Magnetic moments of Tb2Zr2Co3P8 (P-4m2)

The starting structure is that of Zr4Ni3As8 (P-4m2), with the Zr on one of its sites replaced by Tb, Ni replaced by Co, and As replaced by P.

VASP relaxed the atoms and the lattice in PBE, with PBE PAW potentials (P, Co, Zr_sv, Tb_3), a 520 eV cutoff, Gaussian smearing of 0.1 eV and 7×7×2 k-points along the computed cell's own vectors. The spins are collinear and spin–orbit coupling is left out, so no moment has an orbital part. An atom's moment is the part within a sphere round it, so the atoms' moments needn't add up to the cell's. In a test, a search of spin orders like the one below ended with antiparallel spins for three in four known antiferromagnets, and with parallel ones for seven in eight ferromagnets.

Computing times, on virtual CPUs of a shared server
Method | k-points | Work | Runs | Total CPU time
PBE (VASP) | 7×7×2 | 1 cell of 15 atoms, relaxed | 5 | 66 min
A total includes any relaxation, mostly from another method's geometry, and further runs for band edges, spin states, other properties or references, whose cells and meshes can differ.

The 4f electrons of Tb are frozen in the core, as in Tb³⁺, so no computed moment includes theirs. By Hund's rules the free ion has 9 μB, from spin and orbit together, and a crystal's field can lower that. The PBE formation energy is against the pure elements, each relaxed by the same method, and has no fitted corrections. In a test on known compounds, such values lay typically 0.05 eV per atom from measured enthalpies, and over 0.18 in one case of ten. It doesn't show whether the crystal is stable against other compounds.

Property | Method and value
Net spin moment of the 15-atom cell, without the 4f electrons of Tb | PBE gives 0.32 μB
Formation energy | PBE gives −0.995 eV/atom
Volume | PBE gives 16.10 Å³ per atom

In PBE the state given has parallel spins, and no gap or one of under 0.1 eV. Its spins started with sizes of 2.5 μB on Co. The crystal was first relaxed from a start with parallel spins, and two other patterns of signs were then tried at that geometry. The first state is the one given. The nearest other had no atom with a moment of 0.1 μB or more, with a net moment of 0.00 μB for this cell, and lay 2 meV per atom of Co above it. So small a difference leaves the true order open. The relaxation kept the symmetry of the atoms and their starting spins. Any distortions of under 0.02 Å were then averaged out.

The crystal is tetragonal (P-4m2). Its 15-atom cell in fractional coordinates:
a, b, c = 3.64, 3.64, 18.225 Å; α, β, γ = 90°, 90°, 90°
P 0.5 0 0.9366
P 0.5 0 0.4303
P 0 0.5 0.0634
P 0 0.5 0.5697
P 0.5 0.5 0.7655
P 0.5 0.5 0.2345
P 0 0 0.766
P 0 0 0.234
Co 0.5 0.5 0.5
Co 0 0 0
Co 0 0 0.5
Zr 0.5 0 0.1225
Zr 0 0.5 0.8775
Tb 0.5 0 0.6421
Tb 0 0.5 0.3579

Spin moments in μB, without the 4f electrons of Tb, in the same order of atoms:
PBE: 0.00 0.00 0.00 0.00 0.00 0.00 0.00 0.00 0.15 0.00 0.15 0.00 0.00 0.01 0.01